Computed properties of Cu2AgSn3Sb3 (R3)

Cu2AgSn3Sb3 was derived from CuSnSb (P3m1) by replacing 33.3% of the Cu by Ag in an ordered pattern.

How was it computed?
r2SCAN+rVV10: meta-GGA DFT (our DFT code), gave the structure
HSE06: hybrid DFT (our DFT code), at the r2SCAN+rVV10 geometry
rVV10: plane-wave DFT (our DFT code), relaxed for itself

Computing times, on virtual CPUs of a shared AMD EPYC server
Method | k-points | One run
r2SCAN+rVV10 (our DFT code) | 6×6×6 | 2 min on 1 CPU
rVV10 (our DFT code) | 6×6×6 | 91 s on 1 CPU
r2SCAN-L (VASP) | 6×6×6 | not given
r2SCAN (VASP) | 6×6×6 | not given
HSE06 (our DFT code) | 6×6×6 | 90 s on 8 CPUs
HISS (our DFT code) | 6×6×6 | 95 s on 8 CPUs
One run is the wall time to compute the 9-atom cell from scratch, at fixed geometry with those k-points, plus any analysis of its bands, orbitals and charges, which differs between methods.

r2SCAN+rVV10: This metal's shear constants change too much with the k-mesh or smearing to give. HSE06 tends to make a metal's bands too wide and its moments too large, so a GGA is often nearer to measurement. The density of states is a broadened average over interpolated bands, and can be 20% or more from the value at the Fermi level itself.

What does the calculation predict?
Property | r2SCAN+rVV10 | HSE06 | rVV10
Formation energy (eV/atom) | 0.124 | n/a | 0.091
Volume per atom (Å³) | 23.45 | n/a | 25.58
Bulk modulus (GPa) | 27 | n/a | 22
Density of states within 0.4 eV of E_F (states/eV per atom) | 0.42 | 0.37 | 0.46

It has no band gap in r2SCAN+rVV10, and the states at the Fermi level are mainly Sb p and Sn p. It has none in HSE06 or HISS either. With 7×7×7 k-points in place of 6×6×6, r2SCAN+rVV10 gives a bulk modulus of 33 GPa.

What is known of its stability?
At 0 K, rVV10 finds no imaginary vibration at the zone centre. In r2SCAN+rVV10 it is unstable against its elements.

Where are the atoms?
The crystal is trigonal (R3). Its primitive cell in POSCAR format:
Cu2AgSn3Sb3
1.0
4.1469 0 4.7245
-2.0734 3.5913 4.7245
-2.0734 -3.5913 4.7245
Ag Cu Sn Sb
1 2 3 3
Direct
0.0075 0.0075 0.0075
0.3324 0.3324 0.3324
0.6691 0.6691 0.6691
0.0976 0.4519 0.7377
0.4519 0.7377 0.0976
0.7377 0.0976 0.4519
0.5746 0.2715 0.9213
0.9213 0.5746 0.2715
0.2715 0.9213 0.5746